Relaxed structures: Na2YAgI6

One point defect at a time was put into Na2YAgI6: I vacancy (4-fold site); Na interstitial; O interstitial. The perfect cell has 30 atoms. Its lattice was held, and the atoms relaxed.

A neutral I vacancy (4-fold site) in Na2YAgI6 (R3), 30-atom cell, spin-polarized, relaxed in r2SCAN:
29
Lattice="-7.8725 0 0 3.9363 6.8178 0 0 0 -21.9221" pbc="T T T"
Na -3.934 6.729 -21.892
I -6.665 2.014 -19.633
I -2.652 4.643 -19.64
I 1.557 6.674 -19.629
Ag -3.899 2.171 -19.316
Na 0.032 4.432 -17.833
Y -3.888 6.712 -17.653
I -1.174 2.096 -16.056
I -5.219 4.564 -16.082
I -1.356 6.653 -16.074
Na -3.905 2.202 -14.522
I -6.257 2.226 -12.37
I -2.508 4.304 -12.321
Ag -0.501 6.502 -11.728
Na -3.933 6.785 -10.722
Y -3.953 2.405 -10.374
I -1.422 2.037 -8.85
I -5.28 0.147 -8.813
I -5.139 4.59 -8.775
Na -0.064 4.457 -7.361
I 1.23 2.399 -5.088
I -2.43 4.429 -5.073
I 1.15 6.578 -5.076
Ag -3.958 6.745 -4.792
Na -3.947 2.188 -3.29
Y -0.006 4.464 -3.09
I -1.328 2.305 -1.518
I 2.523 4.388 -1.517
I -1.203 6.687 -1.508

A neutral I vacancy (4-fold site) in Na2YAgI6 (R3), 30-atom cell, spin-polarized, relaxed in PBEsol:
29
Lattice="-7.7799 0 0 3.8899 6.7376 0 0 0 -21.555" pbc="T T T"
Na -3.88 6.647 -21.551
I -6.531 1.946 -19.286
I -2.609 4.572 -19.317
I 1.573 6.608 -19.275
Ag -3.817 2.142 -19.052
Na 0.063 4.353 -17.543
Y -3.807 6.602 -17.315
I -5.139 4.484 -15.774
I -1.079 2.053 -15.722
I -1.328 6.479 -15.722
Na -3.82 2.103 -14.256
I -6.214 2.29 -12.162
I -2.44 4.261 -12.116
Ag -0.689 6.54 -11.555
Na 3.809 6.715 -10.634
Y -3.918 2.426 -10.192
I -5.266 0.19 -8.682
I -1.441 1.96 -8.67
I -5.023 4.577 -8.556
Na -0.088 4.414 -7.3
I 1.18 2.369 -5.032
I -2.4 4.412 -4.999
I 1.145 6.482 -5.016
Ag -3.922 6.672 -4.809
Na -3.907 2.16 -3.28
Y -0.007 4.411 -3.03
I -1.345 2.303 -1.47
I -5.296 4.291 -1.466
I -1.133 6.62 -1.445

A neutral Na interstitial in Na2YAgI6 (R3), 30-atom cell, spin-polarized, relaxed in r2SCAN:
31
Lattice="-7.8725 0 0 3.9363 6.8178 0 0 0 -21.9221" pbc="T T T"
Na 3.848 6.812 -21.704
I 1.087 2.117 -19.578
I -2.774 4.733 -19.578
I 1.422 6.769 -19.578
Ag -4.025 2.267 -19.229
Na -0.088 4.539 -17.795
Y 3.848 6.812 -17.595
I -1.291 2.225 -16.036
I 2.517 4.655 -16.036
I -1.492 6.738 -16.036
Na -4.025 2.267 -14.513
I -2.78 0.193 -12.318
I -6.443 2.226 -12.318
I -2.851 4.382 -12.318
Ag -0.088 4.539 -12.108
Na 3.848 6.812 -10.597
Y -4.025 2.267 -10.337
I -5.367 0.1 -8.75
I -1.477 2.188 -8.75
I -5.23 4.513 -8.75
Na -0.088 4.539 -7.234
Ag 3.848 6.812 -6.941
I 1.168 2.436 -5.084
I -2.538 4.503 -5.084
I 1.105 6.679 -5.084
Na 3.848 6.812 -3.482
Na -4.025 2.267 -3.305
Y -0.088 4.539 -3.236
I -1.35 2.328 -1.538
I 2.458 4.552 -1.538
I -1.373 6.738 -1.538

A neutral Na interstitial in Na2YAgI6 (R3), 30-atom cell, spin-polarized, relaxed in PBEsol:
31
Lattice="-7.7799 0 0 3.8899 6.7376 0 0 0 -21.555" pbc="T T T"
Na 3.802 6.732 -21.354
I 1.094 2.072 -19.225
I -2.768 4.67 -19.225
I 1.412 6.716 -19.225
Ag -3.977 2.24 -18.948
Na -0.087 4.486 -17.502
Y 3.802 6.732 -17.249
I -1.215 2.215 -15.69
I 2.443 4.645 -15.69
I -1.49 6.598 -15.69
Na -3.977 2.24 -14.294
I -2.779 0.185 -12.091
I -6.356 2.23 -12.091
I -2.797 4.305 -12.091
Ag -0.087 4.486 -11.96
Na 3.802 6.732 -10.439
Y -3.977 2.24 -10.123
I -5.36 0.143 -8.535
I -1.471 2.091 -8.535
I -5.102 4.485 -8.535
Na -0.087 4.486 -7.193
Ag 3.802 6.732 -6.774
I 1.136 2.38 -5.08
I -2.523 4.479 -5.08
I 1.125 6.598 -5.08
Na 3.802 6.732 -3.414
Na -3.977 2.24 -3.313
Y -0.087 4.486 -3.258
I -1.338 2.321 -1.548
I 2.412 4.485 -1.548
I -1.337 6.651 -1.548

A neutral O interstitial in Na2YAgI6 (R3), 30-atom cell, relaxed in r2SCAN:
31
Lattice="-7.8725 0 0 3.9363 6.8178 0 0 0 -21.9221" pbc="T T T"
I -6.655 2.061 -19.692
I -2.626 4.631 -19.569
I 1.641 6.715 -19.639
Ag -3.901 2.156 -19.405
Na 0.127 4.498 -17.885
Y -3.826 6.782 -17.673
I -1.038 2.209 -16.076
I -1.267 6.737 -16.148
I 2.684 4.714 -16.01
Na -3.794 2.3 -14.697
I -6.342 2.128 -12.573
I -2.725 0.18 -12.429
I -2.511 4.298 -12.178
Ag 0.283 4.46 -11.466
Na 3.888 6.807 -10.74
Y -4.052 2.199 -10.532
I 2.31 4.473 -9.191
I -5.434 0.161 -8.851
I -1.61 2.069 -8.667
Na -0.263 4.625 -7.215
I -2.347 0.45 -5.83
I 1.625 2.979 -5.315
I -2.327 4.99 -4.821
Ag 0.323 0.619 -4.285
O 0.937 6.516 -4.109
Na -3.843 1.845 -3.201
Y 0.33 4.819 -3.103
I -0.887 2.013 -2.08
I -5.104 4.216 -1.423
I -0.919 6.591 -1.039
Na -3.848 6.661 -0.006

A neutral O interstitial in Na2YAgI6 (R3), 30-atom cell, relaxed in PBEsol:
31
Lattice="-7.7799 0 0 3.8899 6.7376 0 0 0 -21.555" pbc="T T T"
I -6.553 2.004 -19.379
I 1.655 6.67 -19.298
I -2.619 4.555 -19.214
Ag -3.854 2.118 -19.128
Na 0.162 4.445 -17.625
Y -3.752 6.707 -17.344
I -1.221 6.622 -15.84
I -0.916 2.216 -15.743
I 2.624 4.739 -15.652
Na -3.698 2.309 -14.518
I -6.235 2.098 -12.436
I -2.718 0.18 -12.225
I -2.366 4.226 -11.863
Ag 0.397 4.376 -11.272
Na 3.85 6.735 -10.59
Y -4.039 2.181 -10.357
I 2.232 4.443 -9.04
I -5.425 0.255 -8.624
I -1.62 2 -8.48
Na -0.364 4.601 -7.049
I -2.318 0.476 -5.791
I 1.622 2.988 -5.283
I -2.382 4.966 -4.656
Ag 0.265 0.693 -4.409
O 0.902 6.404 -4.078
Na -3.874 1.768 -3.141
Y 0.306 4.75 -3.048
I -0.883 1.944 -2.142
I -5.106 4.067 -1.34
I -0.842 6.46 -0.914
Na -3.803 6.542 -0.082
